Relaxed structures: Mg4ZnO5

In Mg4ZnO5, one Mg atom in 16 (site 2 of 2) was replaced by Al or Cd. All runs used one cell of 40 atoms, in which the atoms and the lattice relaxed.

Al substituting for Mg (site 2 of 2) in Mg4ZnO5 (R-3m), 1 in 16, spin-polarized, relaxed in PBEsol (VASP):
{"group": "R3m", "cell": {"a": 5.987, "c": 36.756}, "sites": [["Al", "3a", 0, 0, 0.0988], ["Mg", "3a", 0, 0, 0.3002], ["Mg", "3a", 0, 0, 0.6996], ["Mg", "3a", 0, 0, 0.9009], ["Mg", "9b", 0.0011, 0.5005, 0.9007], ["Mg", "9b", 0.0026, 0.5013, 0.1002], ["Mg", "9b", 0.1667, 0.3334, 0.6335], ["Mg", "9b", 0.1675, 0.335, 0.0328], ["O", "3a", 0, 0, 0.0001], ["O", "3a", 0, 0, 0.2014], ["O", "3a", 0, 0, 0.3993], ["O", "3a", 0, 0, 0.601], ["O", "3a", 0, 0, 0.798], ["O", "9b", 0.0274, 0.5137, 0.7945], ["O", "9b", 0.1672, 0.3343, 0.9344], ["O", "9b", 0.1674, 0.3348, 0.3339], ["O", "9b", 0.168, 0.336, 0.5355], ["O", "9b", 0.1733, 0.3466, 0.7335], ["Zn", "3a", 0, 0, 0.5028], ["Zn", "9b", 0.0002, 0.5001, 0.5002]]}

Cd substituting for Mg (site 2 of 2) in Mg4ZnO5 (R-3m), 1 in 16, relaxed in PBEsol (VASP):
{"group": "R3m", "cell": {"a": 6.021, "c": 36.813}, "sites": [["Cd", "3a", 0, 0, 0.9004], ["Mg", "3a", 0, 0, 0.0993], ["Mg", "3a", 0, 0, 0.3018], ["Mg", "3a", 0, 0, 0.7003], ["Mg", "9b", 0.0003, 0.5001, 0.7003], ["Mg", "9b", 0.0003, 0.5002, 0.9003], ["Mg", "9b", 0.0015, 0.5007, 0.301], ["Mg", "9b", 0.1669, 0.3338, 0.4328], ["O", "3a", 0, 0, 0.0003], ["O", "3a", 0, 0, 0.2014], ["O", "3a", 0, 0, 0.3999], ["O", "3a", 0, 0, 0.6002], ["O", "3a", 0, 0, 0.7987], ["O", "9b", 0.0001, 0.5, 0.3998], ["O", "9b", 0.0025, 0.5012, 0.798], ["O", "9b", 0.0166, 0.5083, 0.1986], ["O", "9b", 0.1675, 0.335, 0.3342], ["O", "9b", 0.1745, 0.349, 0.9358], ["Zn", "3a", 0, 0, 0.4979], ["Zn", "9b", 0.1677, 0.3355, 0.8325]]}
